Monoclinic HfTi3C2 from first principles

The starting structure is that of Ti2C (R-3m), with 1/4 of the Ti replaced by Hf in one ordered arrangement.

The geometry is from r2SCAN (500 eV cutoff) under symmetry constraints. Values from the hybrid HSE06 follow a separate relaxation.

Computing times, on virtual CPUs of a shared AMD EPYC server
Method | k-points | One run
r2SCAN | 8×12×8 | 2 min on 1 CPU
r2SCAN+SOC | 8×12×8 | 2.1 min on 4 CPUs
HSEsol | 7×10×7 | 80 s on 4 CPUs
HSE06 | 7×10×7 | 96 s on 4 CPUs
One run is the wall time to compute the 6-atom cell from scratch, at fixed geometry with those k-points, plus any analysis of its bands, orbitals and charges, which differs between methods.

The formation energy's elemental references include diamond-cubic C. The plasma energy is the unscreened one, from the bands' slopes on the Fermi surface, which was sampled on a fine grid of its own, and not on the k-mesh. It is not the plasmon's energy, which is shifted by transitions between bands. Among metals that have been measured, Drude fits to optical data mostly come within 10% of such values for simple and noble metals. They are up to about 40% lower for transition metals and their compounds, and lower still for strongly correlated ones. The mean over directions is a root mean square. Spin-orbit coupling can matter with Hf: in tests on metals with 5d elements, it lowered the plasma energy by 5% typically and 17% at most. The resistivity is only the part that phonons cause in a perfect, ordered crystal, by the Boltzmann equation with harmonic phonons and no thermal expansion. In tests, half of 74 compounds measured 1.1 to 2 times r2SCAN's value, or 1.2 to 2.1 times PBEsol's, in part from their defects. A quarter measured more, carbides often several times as much, and a few about a third less than was computed. Spin-orbit coupling is left out, and can matter with Hf: in tests with Ta, W, Re, Ir and Pt, leaving it out put the resistivity 4 to 36% low. The mean over directions is the inverse of the mean conductivity, and is near a polycrystal's value. HSE06 tends to make a metal's bands too wide and its moments too large, so a GGA is often nearer to measurement.

The crystal is monoclinic (Pm). Its primitive cell in JSON:
{"lattice_angstrom": [[5.2564, 0.0, 0.0261], [0.0, 3.1386, 0.0], [-1.8696, 0.0, 5.0864]], "species": ["C", "C", "Ti", "Ti", "Ti", "Hf"], "fractional": [[0.4875, 0.0, 0.491], [0.4935, 0.5, 0.0027], [0.2746, 0.0, 0.7574], [0.7249, 0.0, 0.2424], [0.2651, 0.5, 0.2576], [0.7544, 0.5, 0.749]]}

Formation energy (eV/atom): r2SCAN gives −0.762, HSE06 gives −0.747
Volume per atom (Å³): r2SCAN gives 14.01, HSE06 gives 13.89
Resistivity from phonons at 300 K (mean over directions), in μΩ cm: r2SCAN gives 38.2
Drude plasma energy (mean over directions), in eV: r2SCAN gives 3.38

It has no band gap in r2SCAN, and the states at the Fermi level are mainly Ti d. It has none in HSEsol or HSE06 either.

At 0 K, r2SCAN finds no imaginary vibration in a supercell of 96 atoms.